Relaxed structures: ZrTiSe4

A uniaxial stress strained ZrTiSe4 along [010]. Positive strain is tensile. The atoms and the rest of the lattice relaxed, so that the only stress is the imposed one.

ZrTiSe4 (P2/m), relaxed in optB88-vdW (CP2K):
{"group": "P2/m", "cell": {"a": 6.191, "b": 3.694, "c": 6.397, "beta": 90.06}, "sites": [["Se", "2m", 0.2492, 0, 0.3453], ["Se", "2n", 0.258, 0.5, 0.8219], ["Ti", "1f", 0, 0.5, 0.5], ["Zr", "1a", 0, 0, 0]]}

ZrTiSe4 (P2/m), -1% uniaxial strain along [010], relaxed in rVV10 (our DFT code):
{"group": "P2/m", "cell": {"a": 6.118, "b": 3.67, "c": 6.438, "beta": 90.29}, "sites": [["Se", "2m", 0.2536, 0, 0.3453], ["Se", "2n", 0.2626, 0.5, 0.8217], ["Ti", "1f", 0, 0.5, 0.5], ["Zr", "1a", 0, 0, 0]]}

ZrTiSe4 (P2/m), -2% uniaxial strain along [010], relaxed in rVV10 (our DFT code):
{"group": "P2/m", "cell": {"a": 6.136, "b": 3.633, "c": 6.451, "beta": 90.51}, "sites": [["Se", "2m", 0.2538, 0, 0.3454], ["Se", "2n", 0.2631, 0.5, 0.8217], ["Ti", "1f", 0, 0.5, 0.5], ["Zr", "1a", 0, 0, 0]]}

ZrTiSe4 (P2/m), -3% uniaxial strain along [010], relaxed in rVV10 (our DFT code):
{"group": "P2/m", "cell": {"a": 6.153, "b": 3.596, "c": 6.464, "beta": 90.72}, "sites": [["Se", "2m", 0.2541, 0, 0.3453], ["Se", "2n", 0.2636, 0.5, 0.8216], ["Ti", "1f", 0, 0.5, 0.5], ["Zr", "1a", 0, 0, 0]]}

ZrTiSe4 (P2/m), -3% uniaxial strain along [010], relaxed in optB88-vdW (CP2K):
{"group": "P2/m", "cell": {"a": 6.24, "b": 3.583, "c": 6.436, "beta": 90.73}, "sites": [["Se", "2m", 0.2499, 0, 0.3455], ["Se", "2n", 0.2594, 0.5, 0.8219], ["Ti", "1f", 0, 0.5, 0.5], ["Zr", "1a", 0, 0, 0]]}

ZrTiSe4 (P2/m), -3% uniaxial strain along [010], other dimensions held, relaxed in rVV10 (our DFT code):
{"group": "P2/m", "cell": {"a": 6.101, "b": 3.596, "c": 6.425, "beta": 90.08}, "sites": [["Se", "2m", 0.2565, 0, 0.3432], ["Se", "2n", 0.2661, 0.5, 0.8195], ["Ti", "1f", 0, 0.5, 0.5], ["Zr", "1a", 0, 0, 0]]}
